Relaxed structures: CdHg3ZnTe5

Films of CdHg3ZnTe5 with (100) faces were cut to different thicknesses. Each has the bulk's composition, and bare surfaces. Indices refer to the conventional cell of the ordered crystal (Imm2). On the tetragonal axes of the simpler crystal in which Zn and Cd aren't told apart, (100) is of the type {100}. The in-plane lattice was held at the bulk's, and all atoms relaxed.

CdHg3ZnTe5 (Imm2), relaxed in PBEsol:
{"group": "Imm2", "cell": {"a": 4.54, "b": 4.543, "c": 32.061}, "sites": [["Cd", "2b", 0, 0.5, 0.4046], ["Hg", "2b", 0, 0.5, 0.1985], ["Hg", "2b", 0, 0.5, 0.5953], ["Hg", "2b", 0, 0.5, 0.8017], ["Te", "2a", 0, 0, 0.1469], ["Te", "2a", 0, 0, 0.3535], ["Te", "2a", 0, 0, 0.5435], ["Te", "2a", 0, 0, 0.7501], ["Te", "2a", 0, 0, 0.9561], ["Zn", "2b", 0, 0.5, 0.9999]]}

CdHg3ZnTe5 (Imm2), relaxed in r2SCAN:
{"group": "Imm2", "cell": {"a": 4.576, "b": 4.581, "c": 32.434}, "sites": [["Cd", "2a", 0, 0, 0.4046], ["Hg", "2a", 0, 0, 0.1984], ["Hg", "2a", 0, 0, 0.5952], ["Hg", "2a", 0, 0, 0.8016], ["Te", "2b", 0, 0.5, 0.1469], ["Te", "2b", 0, 0.5, 0.3535], ["Te", "2b", 0, 0.5, 0.5434], ["Te", "2b", 0, 0.5, 0.7501], ["Te", "2b", 0, 0.5, 0.9563], ["Zn", "2a", 0, 0, 0.9999]]}

The (100) surface of CdHg3ZnTe5 (Imm2), 4.5 Å film, relaxed in HSE06:
20
Lattice="32.4053 0 0 0 4.5843 0 0 0 15.2701" pbc="T T F"
Te 8.349 0 6.18
Te 21.288 0 6.23
Te 27.772 0 6.18
Te 1.71 0 6.325
Te 14.937 0 6.359
Hg 9.535 2.292 7.242
Cd 28.981 2.292 7.202
Hg 2.933 2.292 7.333
Zn 15.951 2.292 7.265
Hg 22.471 2.292 7.292
Hg 19.136 0 7.937
Hg 6.268 0 7.978
Hg 25.737 0 8.028
Zn 32.153 0 8.005
Cd 12.778 0 8.068
Te 17.912 2.292 8.945
Te 31.14 2.292 8.911
Te 5.085 2.292 9.04
Te 11.569 2.292 9.09
Te 24.551 2.292 9.09

The (100) surface of CdHg3ZnTe5 (Imm2), 4.5 Å film, relaxed in PBEsol:
20
Lattice="32.0609 0 0 0 4.5432 0 0 0 15.2701" pbc="T T F"
Te 8.293 0 6.208
Te 27.554 0 6.179
Te 1.612 0 6.291
Te 14.801 0 6.288
Te 21.014 0 6.276
Zn 15.766 2.272 7.236
Cd 28.722 2.272 7.241
Hg 2.843 2.272 7.294
Hg 9.472 2.272 7.28
Hg 22.211 2.272 7.323
Hg 6.18 0 7.947
Cd 12.692 0 8.029
Hg 18.874 0 7.976
Hg 25.502 0 7.99
Zn 31.797 0 8.034
Te 4.984 2.272 8.994
Te 17.643 2.272 8.98
Te 30.831 2.272 8.982
Te 11.524 2.272 9.091
Te 24.324 2.272 9.062

The (100) surface of CdHg3ZnTe5 (Imm2), 4.5 Å film, relaxed in r2SCAN:
20
Lattice="32.4351 0 0 0 4.5806 0 0 0 15.2701" pbc="T T F"
Te 8.356 0 6.155
Te 21.314 0 6.214
Te 27.8 0 6.176
Te 1.703 0 6.325
Te 14.966 0 6.369
Hg 9.539 2.29 7.246
Cd 29.002 2.29 7.216
Zn 15.962 2.29 7.279
Hg 22.491 2.29 7.308
Hg 2.934 2.29 7.352
Hg 19.151 0 7.918
Hg 6.274 0 7.963
Hg 25.756 0 8.024
Zn 32.179 0 7.991
Cd 12.784 0 8.054
Te 17.921 2.29 8.945
Te 31.183 2.29 8.901
Te 5.096 2.29 9.056
Te 11.583 2.29 9.094
Te 24.573 2.29 9.115

The (100) surface of CdHg3ZnTe5 (Imm2), 6.8 Å film, relaxed in HSE06:
30
Lattice="32.4053 0 0 0 4.5843 0 0 0 17.5402" pbc="T T F"
Te 8.135 0 6.273
Te 14.822 0 6.324
Te 20.986 0 6.273
Te 27.572 0 6.256
Te 1.431 0 6.416
Cd 28.974 2.292 6.925
Hg 2.855 2.292 7.027
Hg 9.528 2.292 6.953
Zn 15.972 2.292 6.994
Hg 22.38 2.292 6.959
Zn 0.186 0 8.77
Hg 6.806 0 8.77
Cd 13.38 0 8.77
Hg 19.663 0 8.77
Hg 26.27 0 8.77
Te 5.037 2.292 8.77
Te 11.647 2.292 8.77
Te 17.899 2.292 8.77
Te 24.499 2.292 8.77
Te 31.078 2.292 8.77
Hg 2.855 2.292 10.513
Zn 15.972 2.292 10.546
Hg 9.528 2.292 10.587
Hg 22.38 2.292 10.582
Cd 28.974 2.292 10.615
Te 1.431 0 11.124
Te 14.822 0 11.216
Te 8.135 0 11.267
Te 20.986 0 11.267
Te 27.572 0 11.285

The (100) surface of CdHg3ZnTe5 (Imm2), 6.8 Å film, relaxed in PBEsol:
30
Lattice="32.0609 0 0 0 4.5432 0 0 0 17.5402" pbc="T T F"
Te 8.052 0 6.28
Te 14.665 0 6.331
Te 20.745 0 6.281
Te 27.278 0 6.259
Te 1.387 0 6.435
Hg 9.434 2.272 6.996
Zn 15.782 2.272 7.038
Hg 22.129 2.272 7.003
Cd 28.655 2.272 6.977
Hg 2.806 2.272 7.078
Zn 0.184 0 8.77
Hg 6.759 0 8.77
Cd 13.272 0 8.77
Hg 19.458 0 8.77
Hg 26.018 0 8.77
Te 5.006 2.272 8.77
Te 11.565 2.272 8.77
Te 17.71 2.272 8.77
Te 24.26 2.272 8.77
Te 30.768 2.272 8.77
Hg 2.806 2.272 10.462
Hg 9.434 2.272 10.544
Zn 15.782 2.272 10.502
Hg 22.129 2.272 10.537
Cd 28.655 2.272 10.563
Te 1.387 0 11.105
Te 14.665 0 11.209
Te 8.052 0 11.26
Te 20.745 0 11.259
Te 27.278 0 11.281

The (100) surface of CdHg3ZnTe5 (Imm2), 6.8 Å film, relaxed in r2SCAN:
30
Lattice="32.4351 0 0 0 4.5806 0 0 0 17.5402" pbc="T T F"
Te 27.6 0 6.238
Te 8.148 0 6.258
Te 14.852 0 6.32
Te 20.989 0 6.261
Te 1.405 0 6.427
Cd 28.991 2.29 6.948
Hg 9.539 2.29 6.977
Zn 15.975 2.29 7.019
Hg 22.384 2.29 6.986
Hg 2.837 2.29 7.064
Zn 0.178 0 8.77
Hg 6.849 0 8.77
Cd 13.423 0 8.77
Hg 19.694 0 8.77
Hg 26.33 0 8.77
Te 5.055 2.29 8.77
Te 11.685 2.29 8.77
Te 17.903 2.29 8.77
Te 24.532 2.29 8.77
Te 31.111 2.29 8.77
Hg 2.837 2.29 10.476
Zn 15.975 2.29 10.521
Hg 9.539 2.29 10.563
Hg 22.384 2.29 10.554
Cd 28.991 2.29 10.593
Te 1.405 0 11.113
Te 14.852 0 11.22
Te 8.148 0 11.282
Te 20.989 0 11.279
Te 27.6 0 11.302

The (100) surface of CdHg3ZnTe5 (Imm2), 9.1 Å film, relaxed in HSE06:
40
Lattice="32.4053 0 0 0 4.5843 0 0 0 19.8103" pbc="T T F"
Te 8.266 0 6.145
Te 27.627 0 6.127
Te 1.459 0 6.312
Te 14.868 0 6.335
Te 21.013 0 6.265
Cd 28.928 2.292 7.014
Hg 2.81 2.292 7.09
Hg 9.547 2.292 7.079
Hg 22.331 2.292 7.145
Zn 15.918 2.292 7.154
Hg 6.559 0 8.325
Hg 26 0 8.379
Zn 0.093 0 8.558
Cd 13.199 0 8.598
Hg 19.44 0 8.55
Te 4.96 2.292 8.827
Te 31.052 2.292 8.8
Te 24.422 2.292 8.94
Te 11.558 2.292 8.96
Te 17.801 2.292 8.976
Te 1.598 0 10.835
Te 8.219 0 10.87
Te 27.761 0 10.851
Te 14.85 0 11.01
Te 21.163 0 10.983
Cd 29.402 2.292 11.212
Hg 3.237 2.292 11.26
Zn 16.296 2.292 11.253
Hg 9.798 2.292 11.431
Hg 22.761 2.292 11.485
Hg 6.128 0 12.665
Hg 19.012 0 12.72
Hg 25.749 0 12.731
Zn 32.121 0 12.657
Cd 12.726 0 12.797
Te 4.81 2.292 13.545
Te 17.661 2.292 13.498
Te 31.071 2.292 13.475
Te 11.424 2.292 13.683
Te 24.469 2.292 13.665

The (100) surface of CdHg3ZnTe5 (Imm2), 9.1 Å film, relaxed in PBEsol:
40
Lattice="32.0609 0 0 0 4.5432 0 0 0 19.8103" pbc="T T F"
Te 8.169 0 6.16
Te 27.334 0 6.153
Te 1.42 0 6.343
Te 20.77 0 6.287
Te 14.705 0 6.361
Hg 2.762 2.272 7.149
Hg 9.434 2.272 7.114
Cd 28.608 2.272 7.07
Zn 15.725 2.272 7.206
Hg 22.074 2.272 7.191
Hg 6.522 0 8.376
Hg 25.761 0 8.431
Zn 0.095 0 8.578
Cd 13.08 0 8.624
Hg 19.24 0 8.589
Te 30.737 2.272 8.817
Te 4.917 2.272 8.855
Te 11.451 2.272 8.975
Te 17.602 2.272 8.996
Te 24.17 2.272 8.962
Te 1.571 0 10.814
Te 8.14 0 10.848
Te 27.481 0 10.835
Te 14.707 0 10.993
Te 20.947 0 10.955
Hg 3.21 2.272 11.221
Zn 16.125 2.272 11.233
Cd 29.111 2.272 11.186
Hg 9.73 2.272 11.38
Hg 22.553 2.272 11.435
Hg 6.043 0 12.619
Zn 31.756 0 12.604
Cd 12.578 0 12.74
Hg 18.793 0 12.661
Hg 25.465 0 12.697
Te 30.736 2.272 13.45
Te 4.74 2.272 13.524
Te 17.451 2.272 13.468
Te 24.2 2.272 13.65
Te 11.304 2.272 13.657

The (100) surface of CdHg3ZnTe5 (Imm2), 9.1 Å film, relaxed in r2SCAN:
40
Lattice="32.4351 0 0 0 4.5806 0 0 0 19.8103" pbc="T T F"
Te 8.313 0 6.117
Te 27.678 0 6.1
Te 1.448 0 6.328
Te 14.907 0 6.334
Te 21.053 0 6.253
Hg 9.57 2.29 7.129
Cd 28.942 2.29 7.052
Hg 2.796 2.29 7.15
Zn 15.921 2.29 7.178
Hg 22.356 2.29 7.206
Hg 6.523 0 8.221
Hg 25.988 0 8.304
Hg 19.424 0 8.492
Zn 0.081 0 8.553
Cd 13.218 0 8.585
Te 31.091 2.29 8.811
Te 4.974 2.29 8.861
Te 11.591 2.29 9.001
Te 17.8 2.29 8.989
Te 24.458 2.29 8.99
Te 1.583 0 10.821
Te 8.241 0 10.821
Te 27.809 0 10.81
Te 21.191 0 10.949
Te 14.873 0 11
Cd 29.436 2.29 11.226
Hg 3.207 2.29 11.319
Zn 16.298 2.29 11.257
Hg 9.77 2.29 11.506
Hg 22.74 2.29 11.59
Hg 6.138 0 12.604
Zn 32.139 0 12.633
Hg 19.014 0 12.66
Hg 25.787 0 12.681
Cd 12.725 0 12.758
Te 17.665 2.29 13.482
Te 31.125 2.29 13.476
Te 4.836 2.29 13.557
Te 11.461 2.29 13.711
Te 24.531 2.29 13.693
